SrCa3Ge2O8 (Amm2)

SrCa3Ge2O8 was built from Ca2GeO4 (I4/mmm) by replacing 25% of the Ca by Sr in an ordered pattern.

We optimised the atoms and lattice with plane-wave HSE06 in VASP, keeping the symmetry. For comparison we relaxed it with r2SCAN (VASP) and the machine-learned potential MACE-MPA-0.

Computing times, on virtual CPUs of a shared AMD EPYC server
Method | k-points | One run
HSE06 (VASP) | 3×3×3 | 7.6 min on 16 CPUs
r2SCAN (VASP) | 5×5×5 | 3.1 min on 2 CPUs
MACE-MPA-0 | n/a | under 1 s on 1 CPU
One run is the wall time to compute the 14-atom cell from scratch, at fixed geometry with those k-points, plus any analysis of its bands, orbitals and charges, which differs between methods. Semilocal runs correct the energies, forces and stresses of HSE06 (VASP) for a coarse k-mesh, and a single run's time leaves them out.

The HSE06 k-mesh is coarse, which can put its gap about 0.05 eV off.

The crystal is orthorhombic (Amm2). Its primitive cell in extended XYZ format, in Å:
14
Lattice="-3.7608 3.7608 0 -3.7603 -3.7603 0 1.8801 1.8801 5.943" pbc="T T T"
O -3.743 1.876 0.02
O -3.778 -1.875 0.02
O -1.885 0.018 0.02
O -5.636 -0.017 0.02
O 0 0 1.844
O -3.761 0 1.913
O -1.88 1.88 4.045
O -1.88 -1.88 4.045
Sr 0 0 4.189
Ca -3.761 0 4.223
Ca -1.88 1.88 1.712
Ca -1.88 -1.88 1.715
Ge -1.88 -1.88 5.937
Ge -3.761 0 0.01

Ge has 6 O at 1.85 to 1.91 Å.

Property | Method and value
Band gap (eV) | HSE06 gives 4.95, r2SCAN gives 3.76
Formation energy (eV/atom) | HSE06 gives −2.547, r2SCAN gives −2.724, MACE-MPA-0 gives −2.585
Volume per atom (Å³) | HSE06 gives 12.01, r2SCAN gives 12.06, MACE-MPA-0 gives 12.47
Harmonic-mean electron mass (m_e) | r2SCAN gives 0.428

In HSE06 the gap is direct in this ordered cell; the valence edge is mainly O p; the conduction edge is mainly Ge s and O s.

At 0 K, MACE-MPA-0 finds it unstable, with imaginary vibration at the zone centre (down to 98i cm⁻¹). Its HSE06 energy of mixing from Ca2GeO4 and Sr2GeO4 in the I4/mmm structure is +10 meV/atom.